Relaxed structures: LaSbO4

Films of LaSbO4 were cut with (001), (010) or (100) faces. Each has the bulk's composition, and bare surfaces. Indices refer to the conventional cell of the ordered crystal (Pbcn). The in-plane lattice was held at the bulk's, and all atoms relaxed.

The (001) surface of LaSbO4 (Pbcn), 7.7 Å film, relaxed in PBEsol:
36
Lattice="5.4056 0 0 0 12.9474 0 0 0 20.0089" pbc="T T F"
O 4.449 0.526 6.491
O 3.66 7 6.491
O 3.78 4.064 6.776
O 4.329 10.537 6.776
La 2.968 2.061 7.438
La 5.14 8.535 7.438
Sb 2.823 5.58 7.462
Sb 5.286 12.054 7.462
O 1.5 4.302 8.095
O 1.202 10.776 8.095
O 1.103 0.621 8.34
O 1.6 7.095 8.34
O 3.848 5.939 9.125
O 4.261 12.413 9.125
O 4.234 2.307 9.327
O 3.875 8.781 9.327
Sb 0 0.9 10.004
La 0 4.346 10.004
Sb 2.703 7.374 10.004
La 2.703 10.819 10.004
O 1.172 2.307 10.682
O 1.531 8.781 10.682
O 1.558 5.939 10.884
O 1.145 12.413 10.884
O 4.303 0.621 11.669
O 3.805 7.095 11.669
O 3.905 4.302 11.913
O 4.203 10.776 11.913
Sb 2.583 5.58 12.547
Sb 0.12 12.054 12.547
La 2.437 2.061 12.571
La 0.266 8.535 12.571
O 1.626 4.064 13.233
O 1.077 10.537 13.233
O 0.957 0.526 13.518
O 1.746 7 13.518

The (100) surface of LaSbO4 (Pbcn), 8.1 Å film, relaxed in PBEsol:
36
Lattice="12.9474 0 0 0 5.1366 0 0 0 20.7289" pbc="T T F"
O 0.64 0.626 6.577
O 10.545 0.839 6.599
O 12.307 3.194 6.577
O 2.403 3.408 6.599
Sb 12.104 1.511 7.532
Sb 0.844 4.079 7.532
La 8.89 1.255 7.924
La 4.058 3.823 7.924
O 0.466 2.542 8.826
O 12.481 5.11 8.826
O 10.68 2.089 8.911
O 2.267 4.657 8.911
O 4.158 1.896 9.149
O 8.789 4.465 9.149
O 7.016 2.227 9.246
O 5.931 4.795 9.246
La 1.742 1.284 10.364
Sb 5.554 1.284 10.364
Sb 7.393 3.852 10.364
La 11.206 3.852 10.364
O 7.016 0.341 11.483
O 5.931 2.91 11.483
O 4.158 0.672 11.58
O 8.789 3.24 11.58
O 10.68 0.48 11.818
O 2.267 3.048 11.818
O 0.466 0.027 11.903
O 12.481 2.595 11.903
La 8.89 1.313 12.805
La 4.058 3.882 12.805
Sb 12.104 1.057 13.197
Sb 0.844 3.626 13.197
O 10.545 1.729 14.13
O 2.403 4.297 14.13
O 0.64 1.943 14.152
O 12.307 4.511 14.152
